Monoclinic KNa2Au3C6 from first principles

KNa2Au3C6 was modelled from NaAuC2 (P4/mmm) by replacing 33.3% of the Na by K in an ordered pattern.

How was it computed?
r2SCAN: meta-GGA DFT (our DFT code), gave the structure
HSE06: hybrid DFT (our DFT code), at the r2SCAN geometry
PBEsol: plane-wave DFT (our DFT code), relaxed for itself

Computing times, on virtual CPUs of a shared AMD EPYC server
Method | k-points | One run
r2SCAN (our DFT code) | 5×5×4 | 79 s on 1 CPU
PBEsol (our DFT code) | 5×5×4 | 43 s on 1 CPU
rSCAN (GPAW) | 5×5×4 | not given
CAM-B3LYP (our DFT code) | 3×3×2 | 67 s on 1 CPU
HSE06 (our DFT code) | 3×3×2 | 49 s on 1 CPU
One run is the wall time to compute the 12-atom cell from scratch, at fixed geometry with those k-points, plus any analysis of its bands, orbitals and charges, which differs between methods.

The formation energy's elemental references include diamond-cubic C.

Where are the atoms?
Monoclinic, C2/m (No. 12), with a = 11.623 Å, b = 5.636 Å, c = 7.652 Å, β = 105.9°
C 4i (0.2173, 0, 0.315), 4i (0.1353, 0, 0.389), 4i (0.4626, 0, 0.044)
K 2a (0, 0, 0)
Na 4i (0.6647, 0, 0.332)
Au 4i (0.3422, 0, 0.184), 2c (0, 0, 1/2)

What does the calculation predict?
Property | r2SCAN | HSE06 | PBEsol
Band gap (eV) | 1.65 | 2.35 | 1.33
Formation energy (eV/atom) | 0.130 | n/a | 0.310
Volume per atom (Å³) | 20.08 | n/a | 19.84
Mean static permittivity | 8.4 | n/a | 9.0
Bulk modulus (GPa) | n/a | n/a | 45
Harmonic-mean electron mass (m_e) | 0.323 | n/a | 0.311

In r2SCAN the gap is indirect; the valence edge is mainly C p and Au d; the conduction edge is mainly C p and Au p. CAM-B3LYP typically makes a semiconductor's gap 2.5 eV too wide. The hybrid CAM-B3LYP in our DFT code disagrees on the band gap, giving 4.92 eV. Local-orbital PBEsol in the program CP2K has no result, as its relaxation didn't settle in 14 steps.

What is known of its stability?
At 0 K, r2SCAN finds no imaginary vibration at the zone centre. In r2SCAN it is unstable against its elements.